Relaxed structures: PdGa5

One point defect at a time was put into PdGa5: Ga vacancy (9-fold site); Pd vacancy; N interstitial. The perfect cell has 24 atoms. Its lattice was held, and the atoms relaxed.

A neutral Ga vacancy (9-fold site) in PdGa5 (I4/mcm), 24-atom cell, relaxed in PBEsol (VASP):
23
Lattice="0 6.3949 0 6.3949 0 0 0 0 -9.9187" pbc="T T T"
Ga 2.685 3.485 -9.823
Ga 0.287 5.882 -9.823
Ga 5.146 1.949 -8.656
Ga 2.29 0.991 -8.55
Ga 4.188 5.487 -8.55
Pd 0.041 0.109 -7.415
Pd 3.306 3.238 -7.415
Ga 0.977 2.376 -6.448
Ga 5.573 4.174 -6.448
Ga 2.245 5.442 -6.418
Ga 4.112 0.914 -6.226
Ga 0.05 0.005 -4.937
Ga 3.203 3.247 -4.937
Ga 0.985 2.249 -3.637
Ga 5.446 4.182 -3.637
Ga 2.309 5.507 -3.574
Ga 4.169 0.972 -3.499
Pd 0.027 0.063 -2.425
Pd 3.261 3.224 -2.425
Ga 0.853 4.051 -1.622
Ga 2.283 0.989 -1.341
Ga 5.39 2.193 -1.267
Ga 4.186 5.48 -1.341

A neutral Pd vacancy in PdGa5 (I4/mcm), 24-atom cell, relaxed in PBEsol (VASP):
{"group": "P422", "cell": {"a": 6.395, "c": 9.919}, "sites": [["Ga", "2g", 0, 0, 0.2648], ["Ga", "2h", 0.5, 0.5, 0.2504], ["Ga", "8p", 0.1438, 0.3404, 0.6069], ["Ga", "8p", 0.145, 0.3524, 0.8883], ["Pd", "1a", 0, 0, 0], ["Pd", "1c", 0.5, 0.5, 0], ["Pd", "1d", 0.5, 0.5, 0.5]]}

A neutral N interstitial in PdGa5 (I4/mcm), 24-atom cell, relaxed in PBEsol (VASP):
{"group": "P-42m", "cell": {"a": 6.395, "c": 9.919}, "sites": [["Ga", "4m", 0, 0.5, 0.249], ["Ga", "4n", 0.1416, 0.1416, 0.6162], ["Ga", "4n", 0.1459, 0.1459, 0.8914], ["Ga", "4n", 0.3229, 0.3229, 0.388], ["Ga", "4n", 0.3563, 0.3563, 0.1134], ["N", "1b", 0.5, 0.5, 0.5], ["Pd", "2e", 0, 0.5, 0], ["Pd", "2f", 0, 0.5, 0.5]]}
